Relaxed structures: Fe7Ni

In Fe7Ni, every Fe atom was replaced by Mn, Mo or Ru. Each began in the structure of Fe7Ni, and the atoms and the lattice relaxed within its symmetry.

Ru7Ni (P2/m), held on the lattice of Fe7Ni, relaxed in PBEsol:
{"group": "P2/m", "cell": {"a": 2.416, "b": 7.93, "c": 4.637, "beta": 99.99}, "sites": [["Ni", "1c", 0, 0, 0.5], ["Ru", "1d", 0.5, 0, 0], ["Ru", "1e", 0.5, 0.5, 0], ["Ru", "1f", 0, 0.5, 0.5], ["Ru", "4o", 0.1465, 0.2435, 0.2581]]}
